Relaxed structures: ZrTiO4

In ZrTiO4, every Ti atom was replaced by Si or Hf. Each began in the structure of ZrTiO4, and the atoms and the lattice relaxed within its symmetry.

ZrSiO4 (I-4m2), relaxed in PBE (VASP):
{"group": "I-4m2", "cell": {"a": 3.753, "c": 9.958}, "sites": [["O", "4e", 0, 0, 0.176], ["O", "4f", 0, 0.5, 0.5294], ["Si", "2a", 0, 0, 0], ["Zr", "2d", 0, 0.5, 0.75]]}

ZrSiO4 (I-4m2), held on the lattice of ZrTiO4, relaxed in PBE (VASP):
{"group": "I-4m2", "cell": {"a": 3.919, "c": 10.264}, "sites": [["O", "4e", 0, 0, 0.1748], ["O", "4f", 0, 0.5, 0.5352], ["Si", "2a", 0, 0, 0], ["Zr", "2d", 0, 0.5, 0.75]]}
